Relaxed structures: MgSe2

In MgSe2, every Mg atom was replaced by Be, Ca or Sr. Each began in the structure of MgSe2, and the atoms and the lattice relaxed within its symmetry.

MgSe2 (Pnnm), relaxed in HSE06 (VASP):
{"group": "Pnnm", "cell": {"a": 5.234, "b": 6.464, "c": 4.089}, "sites": [["Mg", "2a", 0, 0, 0], ["Se", "4g", 0.1812, 0.3913, 0]]}

MgSe2 (Pnnm), relaxed in LDA (GPAW):
{"group": "Pnnm", "cell": {"a": 5.157, "b": 6.376, "c": 4.026}, "sites": [["Mg", "2a", 0, 0, 0], ["Se", "4g", 0.1847, 0.3893, 0]]}

MgSe2 (Pnnm), relaxed in SCAN+rVV10 (VASP):
{"group": "Pnnm", "cell": {"a": 5.227, "b": 6.454, "c": 4.054}, "sites": [["Mg", "2a", 0, 0, 0], ["Se", "4g", 0.1821, 0.3896, 0]]}

MgSe2 (Pnnm), relaxed in WC (SIESTA):
{"group": "Pnnm", "cell": {"a": 5.244, "b": 6.498, "c": 4.103}, "sites": [["Mg", "2a", 0, 0, 0], ["Se", "4g", 0.1863, 0.3883, 0]]}

BeSe2 (Pnnm), relaxed in HSE06 (VASP):
{"group": "Pnnm", "cell": {"a": 4.866, "b": 5.883, "c": 3.665}, "sites": [["Be", "2a", 0, 0, 0], ["Se", "4g", 0.1949, 0.3809, 0]]}

BeSe2 (Pnnm), relaxed in PBEsol (VASP):
{"group": "Pnnm", "cell": {"a": 4.844, "b": 5.873, "c": 3.638}, "sites": [["Be", "2a", 0, 0, 0], ["Se", "4g", 0.1985, 0.3786, 0]]}

BeSe2 (Pnnm), relaxed in r2SCAN (VASP):
{"group": "Pnnm", "cell": {"a": 4.892, "b": 5.925, "c": 3.686}, "sites": [["Be", "2a", 0, 0, 0], ["Se", "4g", 0.1954, 0.3807, 0]]}

BeSe2 (Pnnm), relaxed in LDA (GPAW):
{"group": "Pnnm", "cell": {"a": 4.807, "b": 5.832, "c": 3.6}, "sites": [["Be", "2a", 0, 0, 0], ["Se", "4g", 0.1988, 0.3778, 0]]}

BeSe2 (Pnnm), relaxed in SCAN+rVV10 (VASP):
{"group": "Pnnm", "cell": {"a": 4.875, "b": 5.902, "c": 3.666}, "sites": [["Be", "2a", 0, 0, 0], ["Se", "4g", 0.1959, 0.3801, 0]]}

CaSe2 (Pnnm), relaxed in HSE06 (VASP):
{"group": "Pnnm", "cell": {"a": 5.524, "b": 7.075, "c": 4.5}, "sites": [["Ca", "2a", 0, 0, 0], ["Se", "4g", 0.1697, 0.3979, 0]]}

CaSe2 (Pnnm), relaxed in PBEsol (VASP):
{"group": "Pnnm", "cell": {"a": 5.441, "b": 7.027, "c": 4.439}, "sites": [["Ca", "2a", 0, 0, 0], ["Se", "4g", 0.172, 0.3949, 0]]}

CaSe2 (Pnnm), relaxed in r2SCAN (VASP):
{"group": "Pnnm", "cell": {"a": 5.527, "b": 7.083, "c": 4.469}, "sites": [["Ca", "2a", 0, 0, 0], ["Se", "4g", 0.1695, 0.3963, 0]]}

CaSe2 (Pnnm), relaxed in LDA (GPAW):
{"group": "Pnnm", "cell": {"a": 5.374, "b": 6.966, "c": 4.355}, "sites": [["Ca", "2a", 0, 0, 0], ["Se", "4g", 0.1714, 0.3928, 0]]}

CaSe2 (Pnnm), relaxed in SCAN+rVV10 (VASP):
{"group": "Pnnm", "cell": {"a": 5.498, "b": 7.071, "c": 4.43}, "sites": [["Ca", "2a", 0, 0, 0], ["Se", "4g", 0.1691, 0.3948, 0]]}

SrSe2 (Pnnm), relaxed in HSE06 (VASP):
{"group": "Pnnm", "cell": {"a": 5.68, "b": 7.429, "c": 4.782}, "sites": [["Se", "4g", 0.1645, 0.4021, 0], ["Sr", "2a", 0, 0, 0]]}

SrSe2 (Pnnm), relaxed in PBEsol (VASP):
{"group": "Pnnm", "cell": {"a": 5.549, "b": 7.457, "c": 4.697}, "sites": [["Se", "4g", 0.1637, 0.3962, 0], ["Sr", "2a", 0, 0, 0]]}

SrSe2 (Pnnm), relaxed in r2SCAN (VASP):
{"group": "Pnnm", "cell": {"a": 5.67, "b": 7.472, "c": 4.742}, "sites": [["Se", "4g", 0.163, 0.3993, 0], ["Sr", "2a", 0, 0, 0]]}

SrSe2 (Pnnm), relaxed in LDA (GPAW):
{"group": "Pnnm", "cell": {"a": 5.404, "b": 7.498, "c": 4.577}, "sites": [["Se", "4g", 0.1585, 0.3903, 0], ["Sr", "2a", 0, 0, 0]]}

SrSe2 (Pnnm), relaxed in SCAN+rVV10 (VASP):
{"group": "Pnnm", "cell": {"a": 5.628, "b": 7.466, "c": 4.695}, "sites": [["Se", "4g", 0.1622, 0.3972, 0], ["Sr", "2a", 0, 0, 0]]}

SrSe2 (Pnnm), relaxed in WC (SIESTA):
{"group": "Pnnm", "cell": {"a": 5.536, "b": 7.464, "c": 4.727}, "sites": [["Se", "4g", 0.1681, 0.3945, 0], ["Sr", "2a", 0, 0, 0]]}
